Computed properties of Ti3Pd2NiGa2Al (Amm2)

Ti3Pd2NiGa2Al was modelled from Ti3Ir2NiGa2Al (Amm2) by replacing Ir by Pd.

How was it computed?
The geometry is from r2SCAN (VASP, 500 eV cutoff) under symmetry constraints. Single-point runs followed with BEEF-vdW (VASP). Values from PBEsol (VASP) and the machine-learned potential SevenNet-0 follow a separate relaxation.

Computing times, on virtual CPUs of a shared Intel Xeon server
Method | k-points | One run
r2SCAN (VASP) | 11×5×5 | not given
r2SCAN (GPAW) | 11×5×5 | 3.3 min on 8 CPUs
PBEsol (VASP) | 11×5×5 | not given
BEEF-vdW (VASP) | 11×5×5 | not given
SevenNet-0 | n/a | under 1 s on 1 CPU
One run is the wall time to compute the 9-atom cell from scratch, at fixed geometry with those k-points, plus any analysis of its bands, orbitals and charges, which differs between methods.

The properties listed below are for a state with no moment on Ni. BEEF-vdW is a GGA with nonlocal correlation for dispersion forces, fitted with surface chemistry in mind. The density of states is a broadened average over interpolated bands, and can be 20% or more from the value at the Fermi level itself.

What does the calculation predict?
Property | r2SCAN | PBEsol | SevenNet-0 | BEEF-vdW
Formation energy (eV/atom) | −0.639 | −0.638 | −0.652 | n/a
Volume per atom (Å³) | 14.88 | 14.60 | 14.97 | n/a
Bulk modulus (GPa) | n/a | n/a | 137 | n/a
Density of states at E_F (states/eV per atom) | 0.60 | 0.69 | n/a | 0.70

It has no band gap in r2SCAN, and the states at the Fermi level are mainly Ti d.

What is known of its stability?
At 0 K, SevenNet-0 finds it unstable, with imaginary vibration in a supercell of 36 atoms (down to 66i cm⁻¹).

Where are the atoms?
The crystal is orthorhombic, Amm2 (No. 38), with a = 3.076 Å, b = 12.306 Å, c = 7.077 Å. Its sites are Al 2b (1/2, 0, 0.353); Ti 2a (0, 0, 0.990), 4d (0, 0.1908, 0.430); Ni 2a (0, 0, 0.619); Ga 4e (1/2, 0.3642, 0.249); Pd 4e (1/2, 0.1636, 0.118).